Relaxed structures: Mg3ZnIn

Films of Mg3ZnIn were cut with (001), (100) or (110) faces. Each has the bulk's composition, and bare surfaces. Indices refer to the conventional cell of the ordered crystal (C2/m). The in-plane lattice was held at the bulk's, and all atoms relaxed.

The (001) surface of Mg3ZnIn (C2/m), 9.3 Å film, relaxed in PBEsol (our DFT code):
10
Lattice="4.4114 0 0 -2.2057 4.9992 0 0 0 21.2369" pbc="T T F"
In 0 3.102 6.698
Mg 0 0.161 7.209
Mg 2.206 2.284 8.482
Mg 0 4.298 9.621
Zn 0 1.408 9.784
Zn 2.206 4.568 11.453
Mg 2.206 1.678 11.616
Mg 0 3.692 12.755
Mg 0 0.815 14.028
In 2.206 2.874 14.539

The (001) surface of Mg3ZnIn (C2/m), 9.3 Å film, relaxed in r2SCAN (VASP):
10
Lattice="4.4212 0 0 -2.2106 5.0123 0 0 0 21.2369" pbc="T T F"
In 0 3.101 6.7
Mg 0 0.166 7.214
Mg 2.211 2.328 8.51
Mg 0 4.342 9.604
Zn 0 1.431 9.794
Zn 2.211 4.561 11.443
Mg 2.211 1.65 11.633
Mg 0 3.663 12.727
Mg 0 0.813 14.023
In 2.211 2.89 14.537

The (100) surface of Mg3ZnIn (C2/m), 10.0 Å film, relaxed in PBEsol (our DFT code):
20
Lattice="4.4114 0 0 0 9.3234 0 0 0 22.5119" pbc="T T F"
Mg 0 7.249 6.726
In 0 4.154 7.319
Zn 2.206 8.596 7.707
Mg 0 1.074 7.754
Mg 2.206 5.946 8.436
Mg 2.206 2.955 9.037
Mg 0 8 9.714
Zn 2.206 0.339 9.972
In 0 4.92 10.383
Mg 0 1.696 10.979
Mg 2.206 6.842 11.533
In 2.206 3.618 12.128
Zn 0 8.199 12.54
Mg 2.206 0.537 12.797
Mg 0 5.583 13.475
Mg 0 2.592 14.076
Mg 2.206 7.463 14.758
Zn 0 9.265 14.805
In 2.206 4.384 15.193
Mg 2.206 1.289 15.786

The (100) surface of Mg3ZnIn (C2/m), 10.0 Å film, relaxed in r2SCAN (VASP):
20
Lattice="4.4212 0 0 0 9.3124 0 0 0 22.5119" pbc="T T F"
Mg 0 7.265 6.726
In 0 4.166 7.306
Zn 2.211 8.596 7.691
Mg 0 1.088 7.775
Mg 2.211 5.955 8.416
Mg 2.211 2.975 9.035
Mg 0 8.009 9.713
Zn 2.211 0.355 9.96
In 0 4.929 10.378
Mg 0 1.69 10.987
Mg 2.211 6.838 11.525
In 2.211 3.599 12.133
Zn 0 8.173 12.552
Mg 2.211 0.519 12.798
Mg 0 5.552 13.477
Mg 0 2.573 14.095
Mg 2.211 7.44 14.737
Zn 0 9.244 14.821
In 2.211 4.362 15.206
Mg 2.211 1.263 15.786

The (110) surface of Mg3ZnIn (C2/m), 8.1 Å film, relaxed in PBEsol (our DFT code):
20
Lattice="9.3234 -0.001 0 -0.2625 5.4578 0 0 0 20.3864" pbc="T T F"
Mg 8.144 0.186 6.699
In 4.944 0.353 7.162
Mg 1.916 1.076 7.189
Zn 8.86 2.81 7.598
Mg 6.037 3.17 7.685
Mg 2.709 3.867 8.156
Zn 0.131 4.954 8.872
Mg 7.046 0.757 9.367
In 3.907 1.41 9.885
Mg 0.995 2.05 9.942
Mg 7.804 3.514 10.444
In 4.892 4.154 10.501
Mg 1.753 4.807 11.02
Zn 8.668 0.61 11.514
Mg 6.09 1.697 12.23
Mg 2.762 2.394 12.702
Zn -0.061 2.754 12.788
Mg 6.883 4.488 13.197
In 3.855 5.211 13.225
Mg 0.655 5.378 13.687
